Relaxed structures: AuBr

In a sheet of AuBr, every Br atom was replaced by Cl or I. Each began in the structure of AuBr, and the atoms and the in-plane lattice relaxed within its symmetry.

A sheet of AuBr, relaxed in PBE (GPAW) (doubtful):
4
Lattice="4.3435 0.0789 0 0.0789 4.3435 0 0 0 16.9833" pbc="T T F"
Br 0.039 2.172 6.494
Au 1.106 1.106 8.492
Au 3.317 3.317 8.492
Br 2.172 0.039 10.49

A sheet of AuBr, relaxed in PW91 (VASP):
4
Lattice="4.3262 0.0795 0 0.0795 4.3262 0 0 0 16.9833" pbc="T T F"
Br 0.04 2.163 6.506
Au 1.101 1.101 8.492
Au 3.304 3.304 8.492
Br 2.163 0.04 10.477

A sheet of AuBr, relaxed in r2SCAN (GPAW):
4
Lattice="4.2161 0.0389 0 0.0389 4.2161 0 0 0 16.9833" pbc="T T F"
Br 0.019 2.108 6.478
Au 1.064 1.064 8.492
Au 3.191 3.191 8.492
Br 2.108 0.019 10.505

A sheet of AuBr, relaxed in revPBE+D3(BJ) (SIESTA):
4
Lattice="4.1131 -0.0148 0 -0.0148 4.1131 0 0 0 16.9833" pbc="T T F"
Br -0.007 2.057 6.393
Au 1.025 1.025 8.492
Au 3.074 3.074 8.492
Br 2.057 -0.007 10.591

A sheet of AuCl, relaxed in PBE (GPAW) (doubtful):
4
Lattice="4.3675 0.025 0 0.025 4.3675 0 0 0 16.742" pbc="T T F"
Cl 0.012 2.184 6.572
Au 1.098 1.098 8.371
Au 3.294 3.294 8.371
Cl 2.184 0.012 10.17

A sheet of AuCl, relaxed in revPBE+D3(BJ) (SIESTA):
4
Lattice="4.1558 -0.0229 0 -0.0229 4.1558 0 0 0 16.742" pbc="T T F"
Cl -0.011 2.078 6.46
Au 1.033 1.033 8.371
Au 3.1 3.1 8.371
Cl 2.078 -0.011 10.282

A sheet of AuI, relaxed in PBE (GPAW) (doubtful):
4
Lattice="4.5184 0.2832 0 0.2832 4.5184 0 0 0 17.3662" pbc="T T F"
I 0.142 2.259 6.496
Au 1.2 1.2 8.683
Au 3.601 3.601 8.683
I 2.259 0.142 10.871

A sheet of AuI, relaxed in PW91 (VASP):
4
Lattice="4.4986 0.263 0 0.263 4.4986 0 0 0 17.3662" pbc="T T F"
I 0.132 2.249 6.517
Au 1.19 1.19 8.683
Au 3.571 3.571 8.683
I 2.249 0.132 10.849

A sheet of AuI, relaxed in r2SCAN (GPAW) (doubtful: it relaxed to a cell whose proportions differ from the given one's by over 8%):
4
Lattice="4.3506 0.1027 0 0.1027 4.3506 0 0 0 17.3662" pbc="T T F"
I 0.051 2.175 6.506
Au 1.113 1.113 8.683
Au 3.34 3.34 8.683
I 2.175 0.051 10.861

A sheet of AuI, relaxed in revPBE+D3(BJ) (SIESTA) (doubtful: it relaxed to a cell whose proportions differ from the given one's by over 8%):
4
Lattice="4.1602 -0.0029 0 -0.0029 4.1602 0 0 0 17.3662" pbc="T T F"
I -0.001 2.08 6.393
Au 1.039 1.039 8.683
Au 3.118 3.118 8.683
I 2.08 -0.001 10.973

A sheet of AuCl, held on the lattice of AuBr, relaxed in PBE (GPAW) (doubtful):
4
Lattice="4.3423 0.0786 0 0.0786 4.3423 0 0 0 16.9833" pbc="T T F"
Cl 0.039 2.171 6.667
Au 1.105 1.105 8.492
Au 3.316 3.316 8.492
Cl 2.171 0.039 10.317

A sheet of AuCl, held on the lattice of AuBr, relaxed in revPBE+D3(BJ) (SIESTA):
4
Lattice="4.1136 -0.0131 0 -0.0131 4.1136 0 0 0 16.9833" pbc="T T F"
Cl -0.007 2.057 6.56
Au 1.025 1.025 8.492
Au 3.075 3.075 8.492
Cl 2.057 -0.007 10.423
